SrCuSn2Ge (I4mm)

SrCuSn2Ge was modelled from SrNiSn2Ge (I4mm) by replacing Ni by Cu.

How was it computed?
Our DFT code relaxed the cell in r2SCAN, with our DFT code's soft PAW datasets, plane waves to 500 eV, Gaussian smearing of 0.1 eV. That geometry also served for optB88-vdW (VASP). A copy was also relaxed with PBEsol (our DFT code) and the machine-learned potential PET-OMat-S.

Computing times, on virtual CPUs of a shared Intel Xeon server
Method | k-points | One run
r2SCAN (our DFT code) | 9×9×9 | 2.1 min on 1 CPU
PBEsol (our DFT code) | 9×9×9 | 90 s on 1 CPU
optB88-vdW (VASP) | 9×9×9 | not given
r2SCAN+rVV10 (our DFT code) | 9×9×9 | 65 s on 1 CPU
PET-OMat-S | n/a | under 1 s on 1 CPU
One run is the wall time to compute the 5-atom cell from scratch, at fixed geometry with those k-points, plus any analysis of its bands, orbitals and charges, which differs between methods.

r2SCAN: This metal's shear constants change too much with the k-mesh or smearing to give. The density of states is a broadened average over interpolated bands, and can be 20% or more from the value at the Fermi level itself.

Where are the atoms?
Tetragonal, I4mm (No. 107), with a = 4.734 Å, c = 10.584 Å
Cu 2a (0, 0, 0.6404)
Ge 2a (0, 0, 0.4133)
Sr 2a (0, 0, 0.0031)
Sn 4b (0, 1/2, 0.2577)

What does the calculation predict?
Formation energy (eV/atom): r2SCAN gives −0.334, PBEsol gives −0.374, PET-OMat-S gives −0.326
Volume per atom (Å³): r2SCAN gives 23.72, PBEsol gives 23.15, PET-OMat-S gives 24.52
Bulk modulus (GPa): r2SCAN gives 61, PBEsol gives 62, PET-OMat-S gives 51
Density of states at E_F (states/eV per atom): r2SCAN gives 0.22, PBEsol gives 0.26, optB88-vdW gives 0.28
Shear modulus (GPa): PBEsol gives 24, PET-OMat-S gives 14
Debye temperature from elasticity (K): PBEsol gives 221, PET-OMat-S gives 175
Highest phonon at Γ (cm⁻¹): PBEsol gives 222, PET-OMat-S gives 204

It has no band gap in r2SCAN, and the states at the Fermi level are mainly Sn p and Ge p.

What is known of its stability?
At 0 K, PBEsol finds no imaginary vibration at the zone centre.